Magnetic moments of CoTeVO6 (P42nm)

The starting structure is that of FeVSbO6 (P42nm), with Fe replaced by Co, and Sb replaced by Te.

VASP relaxed the atoms and the lattice in PBE+U, with PBE PAW potentials (O, V_pv, Co, Te), a 520 eV cutoff, Gaussian smearing of 0.05 eV, U = 3.25 eV on V d, U = 3.32 eV on Co d and 5×5×3 k-points along the computed cell's own vectors. r2SCAN was run once at that geometry, with no U, from the same starting spins. The spins are collinear and spin–orbit coupling is left out, so no moment has an orbital part. An atom's moment is the part within a sphere round it, so the atoms' moments needn't add up to the cell's. In a test, such moments on V to Ni lay typically 0.2 to 0.4 μB from measured ordered moments. In a test, a search of spin orders like the one below ended with antiparallel spins for three in four known antiferromagnets, and with parallel ones for seven in eight ferromagnets.

Computing times, on virtual CPUs of a shared Intel Xeon server
Method | k-points | Work | Runs | Total CPU time
PBE+U (VASP) | 5×5×3 | 1 cell of 18 atoms, relaxed | 12 | 3.6 h
r2SCAN (VASP) | 5×5×3 | 1 cell of 18 atoms, fixed geometry | 1 | 17 min
A total includes any relaxation, mostly from another method's geometry, and further runs for band edges, spin states, other properties or references, whose cells and meshes can differ.

The PBE+U formation energy is against the pure elements, each relaxed by the same method but with no U on V or Co. It includes the fitted corrections of Wang et al. (2021) that the Materials Project uses: −0.687 eV for each O, −1.700 eV for each V and −1.638 eV for each Co. In a test on known compounds, such values lay typically 0.05 eV per atom from measured enthalpies, and over 0.18 in one case of ten. It doesn't show whether the crystal is stable against other compounds.

The crystal is tetragonal (P42nm). Its 18-atom cell in fractional coordinates:
a, b, c = 4.62, 4.62, 9.256 Å; α, β, γ = 90°, 90°, 90°
O 0.689 0.311 0.1668
O 0.311 0.689 0.1668
O 0.811 0.811 0.6668
O 0.189 0.189 0.6668
O 0.7026 0.2974 0.492
O 0.2974 0.7026 0.492
O 0.7974 0.7974 0.992
O 0.2026 0.2026 0.992
O 0.7018 0.2982 0.8396
O 0.2982 0.7018 0.8396
O 0.7982 0.7982 0.3396
O 0.2018 0.2018 0.3396
V 0.5 0.5 0.0014
V 0 0 0.5014
Co 0 0 0.1679
Co 0.5 0.5 0.6679
Te 0 0 0.8341
Te 0.5 0.5 0.3341

Spin moments in μB, in the same order of atoms:
PBE+U: 0.01 0.01 0.01 0.01 0.01 0.01 0.01 0.01 0.02 0.02 0.02 0.02 1.09 1.09 2.71 2.71 0.03 0.03
r2SCAN: 0.03 0.03 0.03 0.03 0.01 0.01 0.01 0.01 0.04 0.04 0.04 0.04 1.05 1.05 2.66 2.66 0.04 0.04

Property | Method and value
Net spin moment of the 18-atom cell | PBE+U gives 8.00 μB, r2SCAN gives 8.02 μB
Formation energy | PBE+U gives −1.823 eV/atom
Volume | PBE+U gives 10.98 Å³ per atom

In PBE+U the state given has parallel spins, and a gap at the computed k-points. Its spins started with sizes of 3 μB on V and 4 μB on Co. The crystal was first relaxed from a start with parallel spins, and two other patterns of signs were then tried at that geometry. The first state is the one given. The nearest other had antiparallel spins that don't cancel, with a net moment of 4.00 μB for this cell, and lay 14 meV per atom of Co or V above it. An order that wasn't tried may lie lower. The relaxation kept the symmetry of the atoms and their starting spins. Any distortions of under 0.02 Å were then averaged out.